Trigonal TiW3S6Te2 from first principles

TiW3S6Te2 was modelled from TiMo3S6Te2 (P3m1; itself made from MoS2 by substitution) by replacing Mo by W.

How was it computed?
r2SCAN+D3(BJ): meta-GGA DFT (our DFT code), gave the structure
HSE06+D3(BJ): hybrid DFT (our DFT code), relaxed for itself
rVV10: plane-wave DFT (our DFT code), relaxed for itself

Computing times, on virtual CPUs of a shared AMD EPYC server
Method | k-points | One run
r2SCAN+D3(BJ) (our DFT code) | 10×10×1 | 45 s on 1 CPU
rVV10 (our DFT code) | 10×10×1 | 25 s on 1 CPU
r2SCAN+rVV10 (VASP) | 10×10×1 | not given
HSE06+D3(BJ) (our DFT code) | 10×10×1 | 87 s on 4 CPUs
One run is the wall time to compute the 12-atom cell from scratch, at fixed geometry with those k-points, plus any analysis of its bands, orbitals and charges, which differs between methods.

The formation energy's elemental references include the S8 molecule. HSE06+D3(BJ) (our DFT code): In tests on layered crystals, this functional made a layer's own lattice about 1% too small, and put the layers about 3% too close. HSE06+D3(BJ) tends to make a metal's bands too wide and its moments too large, so a GGA is often nearer to measurement. The density of states is a broadened average over interpolated bands, and can be 20% or more from the value at the Fermi level itself.

Where are the atoms?
The crystal is trigonal (P3m1). Its primitive cell in fractional coordinates:
a, b, c = 3.291, 3.291, 25.53 Å; α, β, γ = 90°, 90°, 120°
S 0.6667 0.3333 0.4526
S 0.3333 0.6667 0.0466
S 0.6667 0.3333 0.8105
S 0.3333 0.6667 0.691
S 0.6667 0.3333 0.9282
S 0.3333 0.6667 0.572
Ti 0.3333 0.6667 0.8694
W 0.6667 0.3333 0.105
W 0.3333 0.6667 0.3942
W 0.6667 0.3333 0.6315
Te 0.6667 0.3333 0.3191
Te 0.3333 0.6667 0.1801

What does the calculation predict?
Property | Method and value
Formation energy (eV/atom) | r2SCAN+D3(BJ) gives −0.820, HSE06+D3(BJ) gives −0.846, rVV10 gives −0.712
Volume per atom (Å³) | r2SCAN+D3(BJ) gives 19.96, HSE06+D3(BJ) gives 18.53, rVV10 gives 20.71
Bulk modulus (GPa) | rVV10 gives 52
Density of states within 0.4 eV of E_F (states/eV per atom) | r2SCAN+D3(BJ) gives 0.17, HSE06+D3(BJ) gives 0.11, rVV10 gives 0.19

It has no band gap in r2SCAN+D3(BJ), and the states at the Fermi level are mainly Ti d. It has none in HSE06+D3(BJ) either.

What is known of its stability?
At 0 K, r2SCAN+D3(BJ) finds no imaginary vibration at the zone centre.